Crystal record: MoNbCo6 (P-6m2)

This crystal was modelled from TaNbCo6 (P-6m2; itself made from NbCo3 by substitution) by replacing Ta by Mo.

PBEsol: plane-wave DFT (VASP), gave the structure
PET-OMat-S: machine-learned potential, relaxed for itself

Computing times, on virtual CPUs of a shared server
Method | k-points | One run
PBEsol (VASP) | 9×9×9 | 88 s on 2 CPUs
PET-OMat-S | n/a | under 1 s on 1 CPU
One run is the wall time to compute the 8-atom cell from scratch, at fixed geometry with those k-points, plus any analysis of its bands, orbitals and charges, which differs between methods.

The density of states is a broadened average over interpolated bands, and can be 20% or more from the value at the Fermi level itself. The properties listed below are for a state with no moment on Co. The k-mesh alone can make changes of about 3% in the density of states, so its trend here is hardly resolved.

The crystal is hexagonal (P-6m2). Its primitive cell in POSCAR format:
MoNbCo6
1.0
5.0639 0 0
-2.5319 4.3855 0
0 0 4.0539
Co Nb Mo
6 1 1
Direct
0.3229 0.1614 0.5
0.8386 0.6771 0.5
0.1576 0.8424 0
0.6847 0.8424 0
0.1576 0.3153 0
0.8386 0.1614 0.5
0.3333 0.6667 0.5
0.6667 0.3333 0

Formation energy (eV/atom): PBEsol gives −0.171, PET-OMat-S gives −0.119
Volume per atom (Å³): PBEsol gives 11.25, PET-OMat-S gives 11.76
Bulk modulus (GPa): PET-OMat-S gives 223
Density of states at E_F (states/eV per atom): PBEsol gives 0.98

It has no band gap in PBEsol, and the states at the Fermi level are mainly Co d.

At 0 K, PET-OMat-S finds no imaginary vibration in a supercell of 64 atoms.